B7N5P2 (I-4m2)

The starting structure is that of BN (F-43m), with 2/7 of the N replaced by P in one ordered arrangement.

VASP relaxed the cell in r2SCAN, with PBE PAW potentials (B, N, P), a 520 eV cutoff, Gaussian smearing of 0.1 eV. That geometry also served for the hybrid HSE06 (VASP). A copy was also relaxed with PBEsol (VASP) and the machine-learned potential MACE-MPA-0.

Computing times, on virtual CPUs of a shared Intel Xeon server
Method | k-points | One run
r2SCAN (VASP) | 12×12×12 | 5.6 min on 2 CPUs
PBEsol (VASP) | 12×12×12 | 4.2 min on 1 CPU
revTPSS (VASP) | 12×12×12 | 8.2 min on 2 CPUs
TASK (VASP) | 12×12×12 | 3.7 min on 2 CPUs
HSE06 (VASP) | 7×7×7 | 45 min on 16 CPUs
MACE-MPA-0 | n/a | under 1 s on 1 CPU
One run is the wall time to compute the 14-atom cell from scratch, at fixed geometry with those k-points, plus any analysis of its bands, orbitals and charges, which differs between methods.

The formation energy's elemental references include orthorhombic P.

data_B7N5P2
_symmetry_space_group_name_H-M 'I-4m2'
_symmetry_Int_Tables_number 119
_cell_length_a 2.749
_cell_length_b 2.749
_cell_length_c 27.373
_cell_angle_alpha 90
_cell_angle_beta 90
_cell_angle_gamma 90
loop_
_atom_site_label
_atom_site_fract_x
_atom_site_fract_y
_atom_site_fract_z
B1 0 0 0.3728
B2 0 0 0.0637
B3 0 0 0.5
B4 0 0 0.2183
N1 0 0.5 0.0954
N2 0.5 0 0.0319
N3 0 0.5 0.25
P1 0.5 0 0.1728

Property | r2SCAN | HSE06 | PBEsol | MACE-MPA-0
Band gap (eV) | 0.97 | 1.58 | 0.48 | n/a
Formation energy (eV/atom) | −0.669 | n/a | −0.704 | −0.663
Volume per atom (Å³) | 7.39 | n/a | 7.33 | 7.35
Bulk modulus (GPa) | n/a | n/a | n/a | 292
Harmonic-mean electron mass (m_e) | 0.895 | n/a | 0.810 | n/a

In r2SCAN the gap is indirect; the valence edge is mainly B p and P p; the conduction edge is mainly B p and N s. The tight-binding model GFN1-xTB disagrees on the harmonic-mean electron mass, giving 1.697 m_e.

At 0 K, MACE-MPA-0 finds no imaginary vibration at the zone centre.